Rh5Ge3 (Cmmm)

Rh5Ge3 was built from Rh5Sn3 (Cmmm) by replacing Sn by Ge.

Structure relaxed by r2SCAN in a DFT program. Relaxed separately: the hybrid HSE06, PBEsol and the machine-learned potential PET-OMat-S.

Computing times, on virtual CPUs of a shared Intel Xeon server
Method | k-points | One run
r2SCAN | 6×6×8 | 80 s on 1 CPU
PBEsol | 6×6×8 | 63 s on 1 CPU
r2SCAN+SOC | 6×6×8 | 2.1 min on 2 CPUs
HSE06 | 5×5×7 | 83 s on 4 CPUs
HISS | 5×5×7 | 62 s on 4 CPUs
PET-OMat-S | n/a | under 1 s on 1 CPU
One run is the wall time to compute the 8-atom cell from scratch, at fixed geometry with those k-points, plus any analysis of its bands, orbitals and charges, which differs between methods.

A machine-learned potential finds that this structure, once disturbed, distorts and gains at least 18 meV per atom. HSE06 tends to make a metal's bands too wide and its moments too large, so a GGA is often nearer to measurement. The density of states is a broadened average over interpolated bands, and can be 20% or more from the value at the Fermi level itself.

Property | Method and value
Formation energy (eV/atom) | r2SCAN gives −0.418, HSE06 gives −0.628, PBEsol gives −0.465, PET-OMat-S gives −0.401
Volume per atom (Å³) | r2SCAN gives 13.94, HSE06 gives 13.75, PBEsol gives 13.75, PET-OMat-S gives 14.38
Bulk modulus (GPa) | PBEsol gives 226, PET-OMat-S gives 184
Density of states at E_F (states/eV per atom) | r2SCAN gives 0.39, HSE06 gives 0.30, PBEsol gives 0.41
Shear modulus (GPa) | PBEsol gives 93, PET-OMat-S gives 74
Debye temperature from elasticity (K) | PBEsol gives 403, PET-OMat-S gives 362
Highest phonon at Γ (cm⁻¹) | r2SCAN gives 300, HSE06 gives 310, PBEsol gives 303, PET-OMat-S gives 287

It has no band gap in r2SCAN, and the states at the Fermi level are mainly Rh d. It has none in HSE06 or HISS either.

A sample of this composition has been made, with a cell that fits Pbam (quoted by Materials Cloud (n.d.)).

At 0 K, r2SCAN finds it unstable, with imaginary vibration at the zone centre (down to 71i cm⁻¹).

The crystal is orthorhombic (Cmmm). Its primitive cell in POSCAR format:
Rh5Ge3
1.0
3.517 -4.0889 0
3.517 4.0889 0
0 0 3.878
Rh Ge
5 3
Direct
0 0 0
0 0.5 0
0.5 0 0
0.2927 0.2927 0.5
0.7073 0.7073 0.5
0.5 0.5 0
0.7976 0.2024 0.5
0.2024 0.7976 0.5